Monoclinic YMn6Co6 from first principles

The starting structure is Materials Project mp-1216254.

Method
VASP relaxed the atoms and the lattice in PBE, with PBE PAW potentials (Mn_pv, Co, Y_sv), a 520 eV cutoff, Gaussian smearing of 0.1 eV and 6×3×3 k-points along the computed cell's own vectors. The spins are collinear and spin–orbit coupling is left out, so no moment has an orbital part. An atom's moment is the part within a sphere round it, so the atoms' moments needn't add up to the cell's. In a test, such moments on V to Ni lay typically 0.2 to 0.4 μB from measured ordered moments. In a test, a search of spin orders like the one below ended with antiparallel spins for three in four known antiferromagnets, and with parallel ones for seven in eight ferromagnets.

Computing times, on virtual CPUs of a shared Intel Xeon server
Method | k-points | Work | Runs | Total CPU time
PBE (VASP) | 6×3×3 | 1 cell of 26 atoms, relaxed | 17 | 61 h
A total includes any relaxation, mostly from another method's geometry, and further runs for band edges, spin states, other properties or references, whose cells and meshes can differ.

The relaxed crystal lies within 0.1 Å of the higher symmetry Immm. In a test of crystals so near a higher symmetry, about one in twenty had stopped over 1 meV per atom short of its minimum. The PBE formation energy is against the pure elements, each relaxed by the same method, and has no fitted corrections. In a test on known compounds, such values lay typically 0.05 eV per atom from measured enthalpies, and over 0.18 in one case of ten. It doesn't show whether the crystal is stable against other compounds.

Results
Net spin moment of the 26-atom cell: PBE gives 0.00 μB
Formation energy: PBE gives −0.046 eV/atom
Volume: PBE gives 12.60 Å³ per atom

In PBE the state given has antiparallel spins that cancel, and no gap or one of under 0.1 eV. Its spins started with sizes of 4 μB on Mn. The cell was doubled to hold this order. The crystal was first relaxed from a start with parallel spins, and two other patterns of signs were then tried at that geometry. The lower lay 73 meV per atom of Mn below the first state, so it was relaxed in its turn and is the one given. The first had antiparallel spins that cancel. An order that wasn't tried may lie lower. The relaxation kept the symmetry of the atoms and their starting spins. Any distortions of under 0.02 Å were then averaged out. The crystal started in the space group Immm and ended in C2/m. That change may belong to this one state at 0 K, and need not be seen in a sample.

Structure
The crystal is monoclinic (C2/m). Its 26-atom cell in extended XYZ format, in Å:
26
Lattice="4.716 0 0 0 -8.3127 0.0037 0 0.0037 -8.3576" pbc="T T T"
Mn 0 -2.995 -0.021
Mn 0 -5.314 -8.333
Mn 0 -0.005 -3.003
Mn 0 -8.304 -5.351
Mn 2.358 0.002 -6.569
Mn 0 -4.152 -5.966
Mn 2.358 -7.15 -4.198
Mn 2.358 -1.159 -4.156
Mn 2.358 -4.159 -7.18
Mn 2.358 -4.15 -1.174
Mn 0 -4.157 -2.388
Mn 2.358 -8.311 -1.785
Co 1.179 -6.234 -2.087
Co 1.179 -2.075 -6.267
Co 1.179 -6.232 -6.265
Co 3.537 -6.232 -6.265
Co 2.358 -6.436 -8.345
Co 0 -6.027 -4.186
Co 3.537 -2.075 -6.267
Co 3.537 -6.234 -2.087
Co 3.537 -2.077 -2.088
Co 1.179 -2.077 -2.088
Co 0 -2.282 -4.168
Co 2.358 -1.873 -0.009
Y 0 0 0
Y 2.358 -4.154 -4.177

Spin moments in μB, in the same order of atoms:
PBE: 2.69 −2.69 2.78 −2.78 2.75 2.75 −2.69 2.69 −2.78 2.78 −2.75 −2.75 −0.91 0.91 −0.35 −0.35 −0.76 −0.76 0.91 −0.91 0.35 0.35 0.76 0.76 0.00 0.00